Relaxed structures: Ti3VO6

A uniaxial stress strained Ti3VO6 along [010]. Positive strain is tensile. Indices refer to the conventional cell of the ordered crystal (Pm). The atoms and the rest of the lattice relaxed, so that the only stress is the imposed one.

Ti3VO6 (Pm), -2% uniaxial strain along [010], spin-polarized, relaxed in PBEsol (VASP):
{"group": "Pm", "cell": {"a": 4.883, "b": 2.845, "c": 7.685, "beta": 104.65}, "sites": [["O", "1a", 0.516, 0, 0.8516], ["O", "1a", 0.7762, 0, 0.4994], ["O", "1a", 0.9543, 0, 0.175], ["O", "1b", 0.0507, 0.5, 0.8259], ["O", "1b", 0.2242, 0.5, 0.5036], ["O", "1b", 0.4793, 0.5, 0.1492], ["Ti", "1a", 0.1654, 0, 0.657], ["Ti", "1b", 0.7775, 0.5, 0.9865], ["Ti", "1b", 0.8303, 0.5, 0.342], ["V", "1a", 0.226, 0, 0.0098]]}

Ti3VO6 (Pm), -1% uniaxial strain along [010], spin-polarized, relaxed in PBEsol (VASP):
{"group": "Pm", "cell": {"a": 4.87, "b": 2.874, "c": 7.656, "beta": 104.59}, "sites": [["O", "1a", 0.5179, 0, 0.8511], ["O", "1a", 0.7761, 0, 0.4984], ["O", "1a", 0.9528, 0, 0.1751], ["O", "1b", 0.0522, 0.5, 0.8261], ["O", "1b", 0.2241, 0.5, 0.5046], ["O", "1b", 0.4776, 0.5, 0.1495], ["Ti", "1a", 0.1671, 0, 0.6572], ["Ti", "1b", 0.7778, 0.5, 0.9866], ["Ti", "1b", 0.8285, 0.5, 0.342], ["V", "1a", 0.2258, 0, 0.0096]]}

Ti3VO6 (Pm), +1% uniaxial strain along [010], spin-polarized, relaxed in PBEsol (VASP):
{"group": "Pm", "cell": {"a": 4.854, "b": 2.932, "c": 7.604, "beta": 104.53}, "sites": [["O", "1a", 0.5212, 0, 0.8508], ["O", "1a", 0.7756, 0, 0.4959], ["O", "1a", 0.9506, 0, 0.1745], ["O", "1b", 0.0546, 0.5, 0.8267], ["O", "1b", 0.2236, 0.5, 0.507], ["O", "1b", 0.4753, 0.5, 0.1494], ["Ti", "1a", 0.1687, 0, 0.6574], ["Ti", "1b", 0.7779, 0.5, 0.9867], ["Ti", "1b", 0.8265, 0.5, 0.3422], ["V", "1a", 0.2259, 0, 0.0093]]}

Ti3VO6 (Pm), +2% uniaxial strain along [010], spin-polarized, relaxed in PBEsol (VASP):
{"group": "Pm", "cell": {"a": 4.845, "b": 2.961, "c": 7.58, "beta": 104.52}, "sites": [["O", "1a", 0.5225, 0, 0.8507], ["O", "1a", 0.7755, 0, 0.4946], ["O", "1a", 0.95, 0, 0.1743], ["O", "1b", 0.0555, 0.5, 0.8271], ["O", "1b", 0.2233, 0.5, 0.5082], ["O", "1b", 0.4741, 0.5, 0.1494], ["Ti", "1a", 0.1696, 0, 0.6577], ["Ti", "1b", 0.778, 0.5, 0.9868], ["Ti", "1b", 0.8256, 0.5, 0.3423], ["V", "1a", 0.2257, 0, 0.0089]]}

Ti3VO6 (Pm), +2% uniaxial strain along [010], other dimensions held, spin-polarized, relaxed in PBEsol (VASP):
{"group": "Pm", "cell": {"a": 4.862, "b": 2.961, "c": 7.628, "beta": 104.54}, "sites": [["O", "1a", 0.521, 0, 0.8513], ["O", "1a", 0.7763, 0, 0.4923], ["O", "1a", 0.951, 0, 0.1737], ["O", "1b", 0.0544, 0.5, 0.8276], ["O", "1b", 0.2227, 0.5, 0.5106], ["O", "1b", 0.4758, 0.5, 0.1489], ["Ti", "1a", 0.1678, 0, 0.6585], ["Ti", "1b", 0.7776, 0.5, 0.9869], ["Ti", "1b", 0.8273, 0.5, 0.3414], ["V", "1a", 0.2261, 0, 0.0088]]}
